Monoclinic Sr2ZrHfO6 from first principles

This crystal was derived from Sr2ZrTiO6 (Cm; itself made from BaTiO3 by substitution) by replacing Ti by Hf, then relaxing it anew from a structure of space group Cm.

VASP relaxed the cell in PBEsol, with PBE PAW potentials (O, Sr_sv, Zr_sv, Hf_pv), a 520 eV cutoff, Gaussian smearing of 0.02 eV. That geometry also served for the hybrid HSE06@PBE (GPAW).

Computing times, on virtual CPUs of a shared server
Method | k-points | One run
PBEsol (VASP) | 7×7×3 | not given
HSE06@PBE (GPAW) | 4×4×2 | 3.3 min on 4 CPUs
One run is the wall time to compute the 10-atom cell from scratch, at fixed geometry with those k-points, plus any analysis of its bands, orbitals and charges, which differs between methods.

A machine-learned potential finds that this structure, once disturbed, distorts and gains at least 40 meV per atom.

Monoclinic, Cm (No. 8), with a = 5.836 Å, b = 5.811 Å, c = 8.236 Å, β = 90.3°
O 4b (0.267, 0.258, 0.240), 2a (0.519, 0, 0.498), 4b (0.261, 0.254, 0.741), 2a (0.519, 0, 0.994)
Hf 2a (0.501, 0, 0.749)
Sr 2a (0.981, 0, 0.007), 2a (0.981, 0, 0.510)
Zr 2a (0.502, 0, 0.249)

Hf has 6 O at 2.02 to 2.09 Å; Zr has 6 O at 2.03 to 2.10 Å.

The machine-learned potential SevenNet-l3i5 relaxes the crystal into a higher symmetry, or very nearly so. In PBEsol another structure, of space group I4/m, lies 37 meV/atom lower.

Band gap (eV): PBEsol gives 3.56, HSE06@PBE gives 5.49
Formation energy (eV/atom): PBEsol gives −3.418
Volume per atom (Å³): PBEsol gives 13.97
Harmonic-mean electron mass (m_e): PBEsol gives 0.617

In PBEsol the gap is indirect; the valence edge is mainly O p; the conduction edge is mainly Zr d and Hf d.